Relaxed structures: K4HgP2

Films of K4HgP2 with (11-20) faces were cut to different thicknesses. Each has the bulk's composition, and bare surfaces. The in-plane lattice was held at the bulk's, and all atoms relaxed.

The (11-20) surface of K4HgP2 (R-3m), 5.6 Å film, relaxed in PBEsol (VASP):
14
Lattice="9.5327 0.0003 0 -3.3007 9.1374 0 0 0 15.8047" pbc="T T F"
K 7.264 1.477 6.249
K -1.032 7.661 6.249
K 2.716 2.811 6.469
K 3.516 6.327 6.469
P 5.565 3.996 7.144
P 0.667 5.142 7.144
Hg -1.65 4.569 7.204
Hg 0 0 8.601
P 2.317 0.573 8.66
P 3.915 8.565 8.66
K 5.166 1.758 9.336
K 1.066 7.38 9.336
K 0.618 3.092 9.555
K 5.614 6.045 9.555

The (11-20) surface of K4HgP2 (R-3m), 8.4 Å film, relaxed in PBEsol (VASP):
21
Lattice="9.5327 0.0003 0 -3.3007 9.1374 0 0 0 18.6095" pbc="T T F"
K 2.641 2.848 6.506
Hg -1.65 4.569 6.499
K 3.59 6.289 6.506
K 7.336 1.215 6.55
P 5.611 3.81 6.631
P 0.621 5.327 6.631
K -1.104 7.922 6.55
Hg 0 0 9.305
P 2.269 0.727 9.305
K 5.149 1.991 9.305
K 0.213 3.514 9.305
K 6.019 5.624 9.305
K 1.083 7.147 9.305
P 3.963 8.41 9.305
P 5.611 3.81 11.978
P 0.621 5.327 11.978
K 7.336 1.215 12.059
K 2.641 2.848 12.104
Hg -1.65 4.569 12.111
K 3.59 6.289 12.104
K -1.104 7.922 12.059

The (11-20) surface of K4HgP2 (R-3m), 11.2 Å film, relaxed in PBEsol (VASP):
28
Lattice="9.5327 0.0003 0 -3.3007 9.1374 0 0 0 21.4142" pbc="T T F"
K 7.289 1.231 6.444
K -1.057 7.907 6.444
K 2.638 2.847 6.547
K 3.594 6.291 6.547
Hg -1.65 4.569 6.682
P 5.609 3.82 6.794
P 0.623 5.317 6.794
Hg 0 0 9.046
P 2.265 0.747 9.095
P 3.967 8.39 9.095
K 5.206 1.926 9.394
K 0.259 3.512 9.435
K 5.973 5.626 9.435
K 1.026 7.211 9.394
K 7.623 1.057 11.979
K 2.676 2.643 12.02
K 3.556 6.495 12.02
K -1.391 8.08 11.979
P 5.617 3.822 12.319
P 0.615 5.316 12.319
Hg -1.65 4.569 12.368
P 2.273 0.749 14.621
P 3.959 8.389 14.621
Hg 0 0 14.732
K 5.245 1.722 14.867
K 0.987 7.415 14.867
K 0.594 3.338 14.971
K 5.638 5.8 14.971

The (11-20) surface of K4HgP2 (R-3m), 14.0 Å film, relaxed in PBEsol (VASP):
35
Lattice="9.5327 0.0003 0 -3.3007 9.1374 0 0 0 24.2189" pbc="T T F"
K 7.318 1.216 6.493
K 2.647 2.846 6.522
K 3.585 6.292 6.522
K -1.086 7.922 6.493
Hg -1.65 4.569 6.581
P 5.612 3.807 6.7
P 0.62 5.331 6.7
Hg 0 0 9.167
P 2.261 0.762 9.193
P 3.971 8.376 9.193
K 0.275 3.518 9.34
K 5.957 5.62 9.34
K 5.207 1.94 9.359
K 1.025 7.197 9.359
K 7.545 0.996 12.109
K 2.631 2.688 12.109
P 5.631 3.771 12.109
Hg -1.65 4.569 12.109
P 0.601 5.366 12.109
K 3.601 6.45 12.109
K -1.313 8.141 12.109
K 5.207 1.94 14.86
K 0.275 3.518 14.879
K 5.957 5.62 14.879
K 1.025 7.197 14.86
P 2.261 0.762 15.026
P 3.971 8.376 15.026
Hg 0 0 15.052
P 5.612 3.807 17.519
P 0.62 5.331 17.519
Hg -1.65 4.569 17.638
K 7.318 1.216 17.726
K 2.647 2.846 17.697
K 3.585 6.292 17.697
K -1.086 7.922 17.726
